Crystal record: Sc3InGa2N6 (P3m1)

Sc3InGa2N6 was derived from ScInN2 (P3m1; itself made from InN by substitution) by replacing 66.7% of the In by Ga in an ordered pattern.

How was it computed?
PBEsol: plane-wave DFT (our DFT code), gave the structure
PBEsol0: hybrid DFT (our DFT code), at the PBEsol geometry

Computing times, on virtual CPUs of a shared Intel Xeon (Granite Rapids) server
Method | k-points | One run
PBEsol (our DFT code) | 8×8×2 | 60 s on 1 CPU
PBEsol0 (our DFT code) | 4×4×1 | 86 s on 1 CPU
One run is the wall time to compute the 12-atom cell from scratch, at fixed geometry with those k-points, plus any analysis of its bands, orbitals and charges, which differs between methods.

Where are the atoms?
The crystal is trigonal (P3m1). Its primitive cell in extended XYZ format, in Å:
12
Lattice="3.4096 0 0 -1.7048 2.9528 0 0 0 15.9763" pbc="T T T"
N 0 0 4.672
N 1.705 0.984 2.205
N 0 0 10.009
N 1.705 0.984 7.315
N 0 0 15.242
N 1.705 0.984 12.755
Sc 0 0 7.924
Sc 1.705 0.984 5.23
Sc 1.705 0.984 10.639
Ga 0 0 2.734
Ga 0 0 13.293
In 1.705 0.984 0.003

Sc has 4 N at 2.05 to 2.12 Å; In has 4 N at 2.10 to 2.20 Å; Ga has 4 N at 1.94 to 2.04 Å.

What does the calculation predict?
Band gap (eV): PBEsol gives 1.27, PBEsol0 gives 3.03
Formation energy (eV/atom): PBEsol gives −1.024
Volume per atom (Å³): PBEsol gives 13.40
Bulk modulus (GPa): PBEsol gives 152
Harmonic-mean electron mass (m_e): PBEsol gives 0.267
Harmonic-mean hole mass (m_e): PBEsol gives 0.64
Shear modulus (GPa): PBEsol gives 56

In PBEsol the gap is direct; the valence edge is mainly N p; the conduction edge is mainly N s and Ga s. Local-orbital LDA in the program CP2K disagrees on the formation energy, giving −1.286 eV/atom.

What is known of its stability?
At 0 K, PBEsol finds no imaginary vibration at the zone centre. Its PBEsol energy of mixing from ScInN2 and ScGaN2 in the P3m1 structure is +20 meV/atom.